Relaxed structures: Mg2SeTe

The amount of Sb in Mg2SeTe was varied, by putting it in place of one Se atom in cells of 64, 32 and 16 atoms. In each cell the atoms and the lattice relaxed.

Mg2SeTe (P4/mmm), relaxed in SG4 (VASP):
{"group": "P4/mmm", "cell": {"a": 4.021, "c": 5.669}, "sites": [["Mg", "1a", 0, 0, 0], ["Mg", "1d", 0.5, 0.5, 0.5], ["Se", "1c", 0.5, 0.5, 0], ["Te", "1b", 0, 0, 0.5]]}

Mg2SeTe (P4/mmm), relaxed in r2SCAN+D4 (our DFT code):
{"group": "P4/mmm", "cell": {"a": 4.041, "c": 5.694}, "sites": [["Mg", "1a", 0, 0, 0], ["Mg", "1d", 0.5, 0.5, 0.5], ["Se", "1c", 0.5, 0.5, 0], ["Te", "1b", 0, 0, 0.5]]}

Mg2SeTe (P4/mmm), relaxed in r2SCAN0 (VASP):
{"group": "P4/mmm", "cell": {"a": 4.032, "c": 5.672}, "sites": [["Mg", "1a", 0, 0, 0], ["Mg", "1d", 0.5, 0.5, 0.5], ["Se", "1c", 0.5, 0.5, 0], ["Te", "1b", 0, 0, 0.5]]}

Sb substituting for Se in Mg2SeTe (P4/mmm), 6.25% Sb, spin-polarized, relaxed in r2SCAN (our DFT code):
{"group": "I4/mmm", "cell": {"a": 11.489, "c": 23.029}, "sites": [["Mg", "4e", 0, 0, 0.1416], ["Mg", "4e", 0, 0, 0.3787], ["Mg", "8g", 0, 0.5, 0.1258], ["Mg", "8i", 0, 0.2551, 0], ["Mg", "8j", 0, 0.248, 0.5], ["Mg", "16m", 0.2499, 0.2499, 0.3762], ["Mg", "16n", 0, 0.2526, 0.2506], ["Sb", "2a", 0, 0, 0], ["Se", "2b", 0, 0, 0.5], ["Se", "4c", 0, 0.5, 0], ["Se", "4d", 0, 0.5, 0.25], ["Se", "4e", 0, 0, 0.2546], ["Se", "8f", 0.25, 0.25, 0.25], ["Se", "8h", 0.2446, 0.2446, 0.5], ["Te", "16n", 0, 0.2492, 0.1257], ["Te", "16n", 0, 0.2504, 0.3747]]}

Sb substituting for Se in Mg2SeTe (P4/mmm), 6.25% Sb, spin-polarized, relaxed in PBEsol (VASP):
{"group": "I4/mmm", "cell": {"a": 11.425, "c": 22.858}, "sites": [["Mg", "4e", 0, 0, 0.1384], ["Mg", "4e", 0, 0, 0.3783], ["Mg", "8g", 0, 0.5, 0.1258], ["Mg", "8i", 0, 0.256, 0], ["Mg", "8j", 0, 0.2478, 0.5], ["Mg", "16m", 0.25, 0.25, 0.3758], ["Mg", "16n", 0, 0.2519, 0.2505], ["Sb", "2a", 0, 0, 0], ["Se", "2b", 0, 0, 0.5], ["Se", "4c", 0, 0.5, 0], ["Se", "4d", 0, 0.5, 0.25], ["Se", "4e", 0, 0, 0.254], ["Se", "8f", 0.25, 0.25, 0.25], ["Se", "8h", 0.2453, 0.2453, 0.5], ["Te", "16n", 0, 0.2497, 0.1256], ["Te", "16n", 0, 0.2502, 0.3748]]}

Sb substituting for Se in Mg2SeTe (P4/mmm), 6.25% Sb, spin-polarized, relaxed in r2SCAN+D4 (our DFT code):
{"group": "I4/mmm", "cell": {"a": 11.443, "c": 22.93}, "sites": [["Mg", "4e", 0, 0, 0.1412], ["Mg", "4e", 0, 0, 0.3786], ["Mg", "8g", 0, 0.5, 0.1257], ["Mg", "8i", 0, 0.2552, 0], ["Mg", "8j", 0, 0.248, 0.5], ["Mg", "16m", 0.2499, 0.2499, 0.3761], ["Mg", "16n", 0, 0.2525, 0.2506], ["Sb", "2a", 0, 0, 0], ["Se", "2b", 0, 0, 0.5], ["Se", "4c", 0, 0.5, 0], ["Se", "4d", 0, 0.5, 0.25], ["Se", "4e", 0, 0, 0.2546], ["Se", "8f", 0.25, 0.25, 0.25], ["Se", "8h", 0.2448, 0.2448, 0.5], ["Te", "16n", 0, 0.2492, 0.1257], ["Te", "16n", 0, 0.2504, 0.3748]]}

Sb substituting for Se in Mg2SeTe (P4/mmm), 6.25% Sb, spin-polarized, relaxed in HSE06 (VASP):
{"group": "I4/mmm", "cell": {"a": 11.441, "c": 22.95}, "sites": [["Mg", "4e", 0, 0, 0.1423], ["Mg", "4e", 0, 0, 0.3789], ["Mg", "8g", 0, 0.5, 0.126], ["Mg", "8i", 0, 0.2555, 0], ["Mg", "8j", 0, 0.248, 0.5], ["Mg", "16m", 0.2499, 0.2499, 0.3762], ["Mg", "16n", 0, 0.2527, 0.2506], ["Sb", "2a", 0, 0, 0], ["Se", "2b", 0, 0, 0.5], ["Se", "4c", 0, 0.5, 0], ["Se", "4d", 0, 0.5, 0.25], ["Se", "4e", 0, 0, 0.2552], ["Se", "8f", 0.25, 0.25, 0.25], ["Se", "8h", 0.2445, 0.2445, 0.5], ["Te", "16n", 0, 0.2489, 0.1256], ["Te", "16n", 0, 0.2505, 0.3747]]}

Sb substituting for Se in Mg2SeTe (P4/mmm), 6.25% Sb, spin-polarized, relaxed in r2SCAN0 (VASP):
{"group": "I4/mmm", "cell": {"a": 11.404, "c": 22.914}, "sites": [["Mg", "4e", 0, 0, 0.1427], ["Mg", "4e", 0, 0, 0.3791], ["Mg", "8g", 0, 0.5, 0.1263], ["Mg", "8i", 0, 0.2557, 0], ["Mg", "8j", 0, 0.2482, 0.5], ["Mg", "16m", 0.2499, 0.2499, 0.3764], ["Mg", "16n", 0, 0.2527, 0.2506], ["Sb", "2a", 0, 0, 0], ["Se", "2b", 0, 0, 0.5], ["Se", "4c", 0, 0.5, 0], ["Se", "4d", 0, 0.5, 0.25], ["Se", "4e", 0, 0, 0.2551], ["Se", "8f", 0.25, 0.25, 0.25], ["Se", "8h", 0.2445, 0.2445, 0.5], ["Te", "16n", 0, 0.249, 0.1257], ["Te", "16n", 0, 0.2505, 0.3748]]}

Sb substituting for Se in Mg2SeTe (P4/mmm), 12.5% Sb, relaxed in r2SCAN (our DFT code):
{"group": "I4/mmm", "cell": {"a": 11.525, "c": 11.505}, "sites": [["Mg", "4d", 0, 0.5, 0.25], ["Mg", "4e", 0, 0, 0.2611], ["Mg", "8f", 0.25, 0.25, 0.25], ["Mg", "8i", 0, 0.2572, 0], ["Mg", "8j", 0, 0.2498, 0.5], ["Sb", "2a", 0, 0, 0], ["Se", "2b", 0, 0, 0.5], ["Se", "4c", 0, 0.5, 0], ["Se", "8h", 0.2461, 0.2461, 0.5], ["Te", "16n", 0, 0.251, 0.2503]]}

Sb substituting for Se in Mg2SeTe (P4/mmm), 12.5% Sb, relaxed in PBEsol (VASP):
{"group": "I4/mmm", "cell": {"a": 11.453, "c": 11.436}, "sites": [["Mg", "4d", 0, 0.5, 0.25], ["Mg", "4e", 0, 0, 0.2611], ["Mg", "8f", 0.25, 0.25, 0.25], ["Mg", "8i", 0, 0.2578, 0], ["Mg", "8j", 0, 0.2498, 0.5], ["Sb", "2a", 0, 0, 0], ["Se", "2b", 0, 0, 0.5], ["Se", "4c", 0, 0.5, 0], ["Se", "8h", 0.2466, 0.2466, 0.5], ["Te", "16n", 0, 0.2509, 0.2503]]}

Sb substituting for Se in Mg2SeTe (P4/mmm), 12.5% Sb, relaxed in r2SCAN+D4 (our DFT code):
{"group": "I4/mmm", "cell": {"a": 11.476, "c": 11.457}, "sites": [["Mg", "4d", 0, 0.5, 0.25], ["Mg", "4e", 0, 0, 0.2609], ["Mg", "8f", 0.25, 0.25, 0.25], ["Mg", "8i", 0, 0.2573, 0], ["Mg", "8j", 0, 0.2498, 0.5], ["Sb", "2a", 0, 0, 0], ["Se", "2b", 0, 0, 0.5], ["Se", "4c", 0, 0.5, 0], ["Se", "8h", 0.2463, 0.2463, 0.5], ["Te", "16n", 0, 0.251, 0.2504]]}

Sb substituting for Se in Mg2SeTe (P4/mmm), 12.5% Sb, relaxed in HSE06 (VASP):
{"group": "I4/mmm", "cell": {"a": 11.469, "c": 11.499}, "sites": [["Mg", "4d", 0, 0.5, 0.25], ["Mg", "4e", 0, 0, 0.2681], ["Mg", "8f", 0.25, 0.25, 0.25], ["Mg", "8i", 0, 0.2561, 0], ["Mg", "8j", 0, 0.2509, 0.5], ["Sb", "2a", 0, 0, 0], ["Se", "2b", 0, 0, 0.5], ["Se", "4c", 0, 0.5, 0], ["Se", "8h", 0.2446, 0.2446, 0.5], ["Te", "16n", 0, 0.2505, 0.2495]]}

Sb substituting for Se in Mg2SeTe (P4/mmm), 25% Sb, relaxed in r2SCAN (our DFT code):
16
Lattice="-4.0956 4.0956 -5.7702 -4.0956 -4.0956 5.7702 4.0956 4.0956 5.7702" pbc="T T T"
Mg -2.048 2.048 -2.885
Se -2.048 2.048 0
Mg -4.065 4.122 0
Mg -0.028 4.124 0
Mg -0.026 8.161 0
Te -4.096 0.001 2.885
Te -0.001 0.001 2.885
Mg -2.048 2.048 2.885
Te -0.001 4.096 2.885
Mg 2.047 2.048 2.99
Sb -2.048 -2.048 5.77
Se -2.048 2.048 5.77
Se 2.048 2.048 5.77
Mg 0.029 4.067 5.77
Mg 2.047 2.048 8.55
Te -0.001 0.001 8.655

Sb substituting for Se in Mg2SeTe (P4/mmm), 25% Sb, relaxed in PBEsol (VASP):
16
Lattice="-4.0692 4.0692 -5.7378 -4.0691 -4.0691 5.7378 4.0691 4.0691 5.7378" pbc="T T T"
Mg -2.035 2.035 -2.869
Sb -6.103 2.034 0
Se -2.034 2.035 0
Mg -4.034 4.101 0
Mg -0.033 4.102 0
Mg -0.032 8.104 0
Te -4.07 0.001 2.869
Te 0 0 2.869
Mg -2.035 2.035 2.869
Te -0.001 4.07 2.869
Mg 2.034 2.035 2.967
Se -2.035 2.034 5.738
Se 2.034 2.035 5.738
Mg 0.034 4.035 5.738
Mg 2.034 2.035 8.508
Te 0 0 8.607

Sb substituting for Se in Mg2SeTe (P4/mmm), 25% Sb, relaxed in SG4 (VASP):
16
Lattice="-4.0561 4.0561 -5.7202 -4.0561 -4.0561 5.7202 4.0561 4.0561 5.7202" pbc="T T T"
Mg -2.028 2.028 -2.86
Sb -6.084 2.028 0
Se -2.028 2.028 0
Mg -4.021 4.091 0
Mg -0.035 4.091 0
Mg -0.034 8.077 0
Te -4.056 0 2.86
Te 0 0 2.86
Mg -2.028 2.028 2.86
Te 0 4.056 2.86
Mg 2.028 2.028 2.958
Se -2.028 2.028 5.72
Se 2.028 2.028 5.72
Mg 0.035 4.021 5.72
Mg 2.028 2.028 8.482
Te 0 0 8.58

Sb substituting for Se in Mg2SeTe (P4/mmm), 25% Sb, relaxed in LDA (GPAW):
16
Lattice="-4.0257 4.0257 -5.676 -4.0257 -4.0257 5.676 4.0257 4.0257 5.676" pbc="T T T"
Mg -2.013 2.013 -2.838
Sb -6.038 2.012 0
Se -2.013 2.013 0
Mg -0.032 4.057 0
Te -4.026 0 2.838
Te 0 0 2.838
Mg -2.013 2.013 2.838
Te 0 4.026 2.838
Mg 2.013 2.013 2.931
Mg 0.032 0.032 5.676
Se -2.013 2.013 5.676
Se 2.013 2.013 5.676
Mg 0.032 3.993 5.676
Mg 3.993 3.994 5.676
Mg 2.013 2.013 8.421
Te 0 0 8.514

Sb substituting for Se in Mg2SeTe (P4/mmm), 25% Sb, relaxed in r2SCAN+D4 (our DFT code):
16
Lattice="-4.0781 4.0781 -5.7461 -4.0781 -4.0781 5.7461 4.0781 4.0781 5.7461" pbc="T T T"
Mg -2.04 2.04 -2.873
Sb -6.117 2.039 0
Se -2.039 2.04 0
Mg -4.047 4.106 0
Mg -0.029 4.107 0
Mg -0.028 8.125 0
Te -4.079 0 2.873
Te -0.001 0.001 2.873
Mg -2.04 2.04 2.873
Te 0 4.079 2.873
Mg 2.039 2.04 2.976
Se -2.04 2.039 5.746
Se 2.039 2.039 5.746
Mg 0.03 4.048 5.746
Mg 2.039 2.04 8.517
Te -0.001 0.001 8.619

Sb substituting for Se in Mg2SeTe (P4/mmm), 25% Sb, relaxed in HSE06 (VASP):
16
Lattice="-4.0804 4.0804 -5.7508 -4.0806 -4.0806 5.7508 4.0806 4.0806 5.7508" pbc="T T T"
Mg -2.041 2.041 -2.875
Se -2.04 2.041 0
Mg -4.044 4.109 0
Mg -0.032 4.113 0
Mg -0.029 8.125 0
Te -4.081 0.001 2.875
Te -0.001 0.001 2.875
Mg -2.041 2.041 2.875
Te -0.001 4.081 2.876
Mg 2.04 2.041 2.979
Sb -2.04 -2.04 5.751
Se -2.041 2.04 5.751
Se 2.04 2.041 5.751
Mg 0.033 4.048 5.751
Mg 2.04 2.041 8.523
Te -0.001 0.001 8.626
